Relaxed structures: Zn2SeTe

Films of Zn2SeTe with (11-20) faces were cut to different thicknesses. Each has the bulk's composition, and bare surfaces. The in-plane lattice was held at the bulk's, and all atoms relaxed.

The (11-20) surface of Zn2SeTe (P3m1), 10.3 Å film, relaxed in PBEsol (Quantum ESPRESSO):
20
Lattice="6.7934 0 0 0 7.1566 0 0 0 21.27" pbc="T T F"
Te 2.521 3.423 6.159
Se 5.951 6.003 6.541
Zn 3.669 5.545 6.954
Zn 0.198 3.942 7.119
Zn 3.428 2.486 8.424
Te 2.473 0.045 8.516
Se 5.887 2.382 8.618
Zn 6.615 7.135 8.579
Te 2.485 3.582 10.635
Zn 6.624 3.602 10.635
Zn 3.422 6.022 10.635
Se 5.877 5.979 10.635
Se 5.887 2.382 12.652
Zn 6.615 7.135 12.691
Te 2.473 0.045 12.754
Zn 3.428 2.486 12.846
Zn 0.198 3.942 14.151
Zn 3.669 5.545 14.316
Se 5.951 6.003 14.729
Te 2.521 3.423 15.111
